Magnetic moments of NaV6Au2O12 (P-3)

The starting structure is that of NaLi2Ru6O12 (P-3), with Ru replaced by V, and Li replaced by Au.

VASP relaxed the atoms and the lattice in PBE+U, with PBE PAW potentials (O, Na_pv, V_pv, Au), a 520 eV cutoff, Gaussian smearing of 0.05 eV, U = 3.25 eV on V d and 3×3×7 k-points along the computed cell's own vectors. r2SCAN was run once at that geometry, with no U, from the same starting spins. The spins are collinear and spin–orbit coupling is left out, so no moment has an orbital part. An atom's moment is the part within a sphere round it, so the atoms' moments needn't add up to the cell's. In a test, such moments on V to Ni lay typically 0.2 to 0.4 μB from measured ordered moments. In a test, a search of spin orders like the one below ended with antiparallel spins for three in four known antiferromagnets, and with parallel ones for seven in eight ferromagnets.

Computing times, on virtual CPUs of a shared Intel Xeon server
Method | k-points | Work | Runs | Total CPU time
PBE+U (VASP) | 3×3×7 | 1 cell of 21 atoms, relaxed | 8 | 6.5 h
r2SCAN (VASP) | 3×3×7 | 1 cell of 21 atoms, fixed geometry | 1 | 53 min
A total includes any relaxation, mostly from another method's geometry, and further runs for band edges, spin states, other properties or references, whose cells and meshes can differ.

A machine-learned potential finds that the relaxed structure, once disturbed, distorts and gains about 11 meV per atom or more. In a metal, r2SCAN tends to overstate moments. The PBE+U formation energy is against the pure elements, each relaxed by the same method but with no U on V. It includes the fitted corrections of Wang et al. (2021) that the Materials Project uses: −0.687 eV for each O and −1.700 eV for each V. In a test on known compounds, such values lay typically 0.05 eV per atom from measured enthalpies, and over 0.18 in one case of ten. It doesn't show whether the crystal is stable against other compounds.

The crystal is trigonal, P-3 (No. 147), with a = 9.433 Å, c = 3.089 Å. These and the sites are of the conventional cell, and the computed one has 21 atoms.

Element | Site | Position | Spin moment in PBE+U (μB) | Spin moment in r2SCAN (μB)
O | 6g | 0.5936, 0.1079, 0.2495 | −0.11 | −0.08
O | 6g | 0.1953, 0.3046, 0.2444 | −0.08 | −0.08
Na | 1a | 0, 0, 0 | 0.00 | 0.00
V | 6g | 0.0187, 0.3549, 0.2539 | 1.67 | 1.59
Au | 2d | 1/3, 2/3, 0.2724 | −0.16 | −0.08

Net spin moment of the 21-atom cell: PBE+U gives 9.00 μB, r2SCAN gives 9.00 μB
Formation energy: PBE+U gives −1.919 eV/atom
Volume: PBE+U gives 11.34 Å³ per atom

In PBE+U the state given has parallel spins, and no gap or one of under 0.1 eV. Its spins started with sizes of 3 μB on V. The crystal was first relaxed from a start with parallel spins, and two other patterns of signs were then tried at that geometry. The first state is the one given. The nearest other had antiparallel spins that don't cancel, with a net moment of 3.05 μB for this cell, and lay 42 meV per atom of V above it. An order that wasn't tried may lie lower. The relaxation kept the symmetry of the atoms and their starting spins. Any distortions of under 0.02 Å were then averaged out.